Relaxed structures: Sc3InAl2N6

One point defect at a time was put into Sc3InAl2N6: N vacancy (next to 4 Al and 2 Sc); Al vacancy; Al-on-Sc antisite (site 1 of 2). The perfect cell has 24 atoms. Its lattice was held, and the atoms relaxed.

Sc3InAl2N6 (P2/m), relaxed in r2SCAN (VASP):
{"group": "P2/m", "cell": {"a": 5.413, "b": 3.101, "c": 7.638, "beta": 90.19}, "sites": [["Al", "2n", 0.3381, 0.5, 0.3349], ["In", "1b", 0, 0.5, 0], ["N", "1f", 0, 0.5, 0.5], ["N", "1g", 0.5, 0, 0.5], ["N", "2m", 0.1862, 0, 0.1872], ["N", "2n", 0.3468, 0.5, 0.8255], ["Sc", "1d", 0.5, 0, 0], ["Sc", "2m", 0.1684, 0, 0.6607]]}

Sc3InAl2N6 (P2/m), relaxed in PBEsol (Quantum ESPRESSO):
{"group": "P2/m", "cell": {"a": 5.386, "b": 3.084, "c": 7.598, "beta": 90.28}, "sites": [["Al", "2n", 0.3373, 0.5, 0.3362], ["In", "1b", 0, 0.5, 0], ["N", "1f", 0, 0.5, 0.5], ["N", "1g", 0.5, 0, 0.5], ["N", "2m", 0.1859, 0, 0.1869], ["N", "2n", 0.3463, 0.5, 0.8257], ["Sc", "1d", 0.5, 0, 0], ["Sc", "2m", 0.1681, 0, 0.6617]]}

A neutral N vacancy (next to 4 Al and 2 Sc) in Sc3InAl2N6 (P2/m), 24-atom cell, relaxed in r2SCAN (VASP):
{"group": "C2/m", "cell": {"a": 10.827, "b": 6.201, "c": 9.347, "beta": 125.2}, "sites": [["Al", "8j", 0.0006, 0.2362, 0.3305], ["In", "4g", 0, 0.251, 0], ["N", "2c", 0, 0, 0.5], ["N", "4f", 0.25, 0.25, 0.5], ["N", "4i", 0.0014, 0.5, 0.1939], ["N", "4i", 0.0043, 0, 0.188], ["N", "8j", 0.2382, 0.2503, 0.8244], ["Sc", "4i", 0.2368, 0.5, 0.6549], ["Sc", "4i", 0.2463, 0.5, 0.9958], ["Sc", "4i", 0.247, 0, 0.6617]]}

A neutral N vacancy (next to 4 Al and 2 Sc) in Sc3InAl2N6 (P2/m), 24-atom cell, relaxed in PBEsol (Quantum ESPRESSO):
{"group": "C2/m", "cell": {"a": 10.771, "b": 6.168, "c": 9.291, "beta": 125.14}, "sites": [["Al", "8j", 0.0006, 0.2376, 0.3312], ["In", "4g", 0, 0.2518, 0], ["N", "2c", 0, 0, 0.5], ["N", "4f", 0.25, 0.25, 0.5], ["N", "4i", 0.0012, 0.5, 0.1926], ["N", "4i", 0.004, 0, 0.1868], ["N", "8j", 0.2375, 0.2508, 0.8239], ["Sc", "4i", 0.2432, 0.5, 0.6597], ["Sc", "4i", 0.2466, 0.5, 0.9964], ["Sc", "4i", 0.2472, 0, 0.6623]]}

A neutral Al vacancy in Sc3InAl2N6 (P2/m), 24-atom cell, spin-polarized, relaxed in r2SCAN (VASP) (doubtful: the cell, or its vacuum, may be too small for this result):
23
Lattice="0 -6.2014 0 5.4134 -3.1007 0.0089 0.0127 3.1007 7.638" pbc="T T T"
Sc 2.712 -6.246 0.021
Sc 2.712 -3.056 0.021
In 5.374 -7.752 0.062
N 1.784 -1.55 1.248
N 4.472 -6.248 1.381
N 4.472 -3.054 1.381
N 2.057 -4.651 1.57
Al 3.859 -4.651 2.208
Al 3.795 -1.55 2.504
Sc 0.967 -3.106 2.685
Sc 0.967 0.006 2.685
N 5.02 -4.651 3.676
N 5.329 -1.55 3.742
N 2.634 -2.368 3.84
N 2.634 -0.732 3.84
Sc 4.414 -6.189 5.018
Sc 4.414 -3.113 5.018
Al 1.886 -1.55 5.388
N 0.939 -2.922 6.292
N 0.939 -0.179 6.292
N 3.57 -4.651 6.376
N 3.582 -1.55 6.404
In 0.145 1.55 7.412

A neutral Al vacancy in Sc3InAl2N6 (P2/m), 24-atom cell, spin-polarized, relaxed in PBEsol (Quantum ESPRESSO) (doubtful):
23
Lattice="0 -6.1676 0 5.3856 -3.0838 0.0133 0.0188 3.0838 7.5977" pbc="T T T"
In 5.368 -7.71 0.115
N 1.824 -1.542 1.276
N 4.4 -6.15 1.411
N 1.917 -4.626 1.39
N 4.4 -3.102 1.411
Al 3.544 -4.626 2.634
Sc 0.947 -3.102 2.628
Al 3.596 -1.542 2.57
Sc 0.947 0.018 2.628
N 2.768 -2.951 3.703
N 5.268 -1.542 3.725
N 2.768 -0.132 3.703
N 5.356 -4.626 3.791
Sc 4.462 -6.162 5.029
Sc 4.462 -3.089 5.029
Al 1.857 -1.542 5.014
N 0.963 -2.899 6.259
N 3.561 -1.542 6.275
N 0.963 -0.185 6.259
N 3.603 -4.626 6.37
In 0.055 1.542 7.526
Sc 2.699 -3.096 7.576
Sc 2.699 0.012 7.576

A neutral Al-on-Sc antisite (site 1 of 2) in Sc3InAl2N6 (P2/m), 24-atom cell, relaxed in r2SCAN (VASP):
24
Lattice="0 -6.2014 0 5.4134 -3.1007 0.0089 0.0127 3.1007 7.638" pbc="T T T"
Sc 2.71 -6.201 0.008
N 1.879 -4.666 1.339
N 1.879 -1.535 1.339
N 4.405 -6.201 1.409
N 4.418 -3.101 1.451
Al 3.615 -4.658 2.589
Sc 0.905 -3.101 2.611
Al 3.615 -1.543 2.589
Sc 0.921 0 2.625
N 5.354 -7.704 3.844
N 5.354 -4.699 3.844
N 2.698 -3.101 3.84
N 2.787 -6.201 3.873
Al 4.509 -6.201 5.013
Al 1.864 -4.649 5.097
Sc 4.511 -3.101 5.063
Al 1.864 -1.553 5.097
N 0.918 -3.101 6.149
N 1.022 0 6.202
N 3.568 -4.696 6.267
N 3.568 -1.506 6.267
In 5.425 -4.659 7.634
In 5.425 -1.543 7.634
Sc 2.738 0 7.634

A neutral Al-on-Sc antisite (site 1 of 2) in Sc3InAl2N6 (P2/m), 24-atom cell, relaxed in PBEsol (Quantum ESPRESSO):
24
Lattice="0 -6.1676 0 5.3856 -3.0838 0.0133 0.0188 3.0838 7.5977" pbc="T T T"
N 1.87 -4.639 1.33
N 1.87 -1.529 1.33
N 4.383 -6.168 1.41
N 4.4 -3.084 1.444
Al 3.591 -4.629 2.578
Sc 0.901 -3.084 2.589
Al 3.591 -1.539 2.578
Sc 0.918 0 2.606
N 5.358 -7.671 3.835
N 5.358 -4.664 3.835
N 2.696 -3.084 3.811
N 2.778 -6.168 3.851
Al 4.493 -6.168 5.004
Sc 4.492 -3.084 5.047
Al 1.84 -4.624 5.058
Al 1.84 -1.543 5.058
N 0.914 -3.084 6.125
N 3.553 -4.664 6.243
N 3.553 -1.504 6.243
N 1.017 0 6.178
In 5.402 -4.631 7.603
Sc 2.713 -3.084 7.601
In 5.402 -1.537 7.603
Sc 2.727 0 7.593
